Relaxed structures: CsAg2BrCl2

Superlattices of CsAg2BrCl2 and CsAg2I2Br were built with (010) interfaces. Each has n planes of Cl and then n of I, and n was varied. Indices refer to the conventional cell of the ordered crystal (Cmcm). Each stands free: its atoms and lattice relaxed, so the two kinds of layer share one in-plane lattice. The two pure crystals are given unstrained, in the same structure.

CsAg2BrCl2 (Cmcm), relaxed in PBEsol (VASP):
{"group": "Cmcm", "cell": {"a": 9.802, "b": 13.189, "c": 5.665}, "sites": [["Ag", "8e", 0.1918, 0, 0], ["Br", "4c", 0, 0.1133, 0.25], ["Cl", "8g", 0.2007, 0.3657, 0.25], ["Cs", "4c", 0, 0.2917, 0.75]]}

CsAg2IBrCl (Amm2), 1 + 1 superlattice, relaxed in PBEsol (VASP):
{"group": "Amm2", "cell": {"a": 5.74, "b": 10.594, "c": 13.568}, "sites": [["Ag", "8f", 0.2492, 0.1835, 0.0066], ["Br", "2a", 0, 0, 0.1123], ["Br", "2b", 0.5, 0, 0.9032], ["Cl", "4e", 0.5, 0.2132, 0.6363], ["Cs", "2a", 0, 0, 0.6937], ["Cs", "2b", 0.5, 0, 0.2687], ["I", "4d", 0, 0.201, 0.3615]]}

CsAg2IBrCl (Pmmn), 2 + 2 superlattice, relaxed in PBEsol (VASP):
{"group": "Pmmn", "origin": 2, "cell": {"a": 5.714, "b": 10.741, "c": 13.308}, "sites": [["Ag", "8g", 0.0022, 0.5684, 0.7306], ["Br", "2a", 0.25, 0.25, 0.1616], ["Br", "2b", 0.25, 0.75, 0.6254], ["Cl", "4e", 0.25, 0.5306, 0.401], ["Cs", "2a", 0.25, 0.25, 0.5534], ["Cs", "2b", 0.25, 0.75, 0.0124], ["I", "4e", 0.25, 0.0582, 0.8738]]}

CsAg2I2Br (Cmcm), relaxed in PBEsol (VASP):
{"group": "Cmcm", "cell": {"a": 11.215, "b": 13.856, "c": 5.767}, "sites": [["Ag", "8e", 0.1755, 0, 0], ["Br", "4c", 0, 0.1015, 0.25], ["Cs", "4c", 0, 0.2798, 0.75], ["I", "8g", 0.2066, 0.3603, 0.25]]}
